Orthorhombic SrZrSi2O7 from first principles

SrZrSi2O7 was built from SrTiSi2O7 (Cmcm) by replacing Ti by Zr.

Our DFT code relaxed the cell in r2SCAN, with our DFT code's soft PAW datasets, plane waves to 500 eV, Gaussian smearing of 0.02 eV. That geometry also served for the hybrid HSE06 (our DFT code). A copy was also relaxed with PBEsol (our DFT code).

Computing times, on virtual CPUs of a shared AMD EPYC server
Method | k-points | One run
r2SCAN (our DFT code) | 4×4×3 | 53 s on 1 CPU
PBEsol (our DFT code) | 4×4×3 | 30 s on 1 CPU
r2SCAN+D3(BJ) (our DFT code) | 4×4×3 | 30 s on 1 CPU
HSE12 (VASP) | 3×3×2 | not given
HSE06 (our DFT code) | 3×3×2 | 80 s on 1 CPU
One run is the wall time to compute the 22-atom cell from scratch, at fixed geometry with those k-points, plus any analysis of its bands, orbitals and charges, which differs between methods.

The crystal is orthorhombic, Cmcm (No. 63), with a = 5.503 Å, b = 14.472 Å, c = 7.221 Å. Its sites are O 4a (0, 0, 0), 4c (0, 0.5250, 1/4), 4c (0, 0.1390, 1/4), 16h (0.257, 0.3460, 0.058); Si 8f (0, 0.1096, 0.030); Zr 4c (0, 0.3983, 1/4); Sr 4c (0, 0.6982, 1/4). Zr has 5 O at 1.83 to 2.12 Å; Si has 4 O at 1.60 to 1.65 Å.

Property | Method and value
Band gap (eV) | r2SCAN gives 5.26, HSE06 gives 6.40, PBEsol gives 4.70
Formation energy (eV/atom) | r2SCAN gives −3.284, PBEsol gives −3.083
Volume per atom (Å³) | r2SCAN gives 13.07, PBEsol gives 13.00
Mean static permittivity | r2SCAN gives 9.7, PBEsol gives 10.8
Bulk modulus (GPa) | PBEsol gives 93
Harmonic-mean hole mass (m_e) | r2SCAN gives 3.73, PBEsol gives 3.72

In r2SCAN the gap is indirect; the valence edge is mainly O p; the conduction edge is mainly Zr d. The force field rigid-ion Morse disagrees on the bulk modulus, giving 123 GPa. TASK in the program GPAW has no result, as it didn't converge within the allowed steps.

At 0 K, r2SCAN finds no imaginary vibration at the zone centre.